Relaxed structures: Ge3SiO8

In Ge3SiO8, a fraction x of the Ge atoms was replaced by Sn. Every composition used one cell of 12 atoms with 3 of these sites, and the atoms and the lattice relaxed.

SnGe2SiO8 (C2), relaxed in PBE (VASP):
{"group": "C2", "cell": {"a": 7.253, "b": 7.215, "c": 7.517, "beta": 90.06}, "sites": [["Ge", "4c", 0.1809, 0.0011, 0.2321], ["O", "4c", 0.0297, 0.8127, 0.2681], ["O", "4c", 0.0483, 0.1971, 0.1764], ["O", "4c", 0.174, 0.4557, 0.9496], ["O", "4c", 0.2117, 0.5278, 0.5581], ["Si", "2a", 0, 0.3212, 0], ["Sn", "2b", 0, 0.6899, 0.5]]}

Sn3SiO8 (C2), relaxed in PBE (VASP):
{"group": "C2", "cell": {"a": 7.247, "b": 7.245, "c": 8.145, "beta": 90.51}, "sites": [["O", "4c", 0.0108, 0.208, 0.7197], ["O", "4c", 0.0188, 0.7856, 0.8297], ["O", "4c", 0.184, 0.5361, 0.0278], ["O", "4c", 0.2177, 0.4804, 0.4531], ["Si", "2a", 0, 0.6652, 0], ["Sn", "2b", 0, 0.3226, 0.5], ["Sn", "4c", 0.1752, 0.9961, 0.7686]]}
